Hexagonal Ti4AlSiN2 from first principles

The starting structure is a calculated one from the Open Quantum Materials Database.

Method
We optimised the atoms and lattice with plane-wave r2SCAN in our DFT code, keeping the symmetry. We then ran the hybrid HSE06 (our DFT code) on the result. For comparison we relaxed it with PBEsol (our DFT code).

Computing times, on virtual CPUs of a shared AMD EPYC server
Method | k-points | One run
r2SCAN (our DFT code) | 14×14×3 | 59 s on 1 CPU
PBEsol (our DFT code) | 14×14×3 | 44 s on 1 CPU
v2-sregTM (VASP) | 14×14×3 | not given
r2SCAN+rVV10 (VASP) | 14×14×3 | not given
HSE06 (our DFT code) | 11×11×3 | 41 s on 4 CPUs
PBEsol+DMFT (w2dynamics) | 18×18×4 | not given
One run is the wall time to compute the 8-atom cell from scratch, at fixed geometry with those k-points, plus any analysis of its bands, orbitals and charges, which differs between methods. DMFT's k-points and times are for primitive cells, which can have fewer atoms, and one run covers its bands and all the iterations of its loop.

The resistivity is only the part that phonons cause in a perfect, ordered crystal, by the Boltzmann equation with harmonic phonons and no thermal expansion. In tests, half of 74 compounds measured 1.1 to 2 times r2SCAN's value, or 1.2 to 2.1 times PBEsol's, in part from their defects. A quarter measured more, carbides often several times as much, and a few about a third less than was computed. The mean over directions is the inverse of the mean conductivity, and is near a polycrystal's value. HSE06 tends to make a metal's bands too wide and its moments too large, so a GGA is often nearer to measurement. The density of states is a broadened average over interpolated bands, and can be 20% or more from the value at the Fermi level itself.

Structure
The crystal is hexagonal, P-6m2 (No. 187), with a = 2.974 Å, c = 13.212 Å. Its sites are N 2h (1/3, 2/3, 0.2568); Al 1e (2/3, 1/3, 0); Si 1b (0, 0, 1/2); Ti 2i (2/3, 1/3, 0.3471), 2g (0, 0, 0.1693).

Properties
Property | Method and value
Formation energy (eV/atom) | r2SCAN gives −1.310, PBEsol gives −1.335
Volume per atom (Å³) | r2SCAN gives 12.65, PBEsol gives 12.44
Resistivity from phonons at 300 K (mean over directions), in μΩ cm | r2SCAN gives 25.7, PBEsol gives 21.3
Bulk modulus (GPa) | PBEsol gives 178
Density of states at E_F (states/eV per atom) | r2SCAN gives 0.44, HSE06 gives 0.36, PBEsol gives 0.45
Shear modulus (GPa) | PBEsol gives 121

It has no band gap in r2SCAN, and the states at the Fermi level are mainly Ti d. It has none in HSE06 either. Dynamical mean-field theory (PBEsol+DMFT in w2dynamics; U = 4.6 eV and J = 0.57 eV on Ti d; a static U of 6 eV on N p) describes the paramagnet at 600 K. Such results depend on U and J, and some true Mott insulators stay metals. The paramagnet is a Fermi liquid. It has a mass enhancement of 1.2 and no large unscreened d moment.

Stability
At 0 K, r2SCAN finds no imaginary vibration in a supercell of 400 atoms.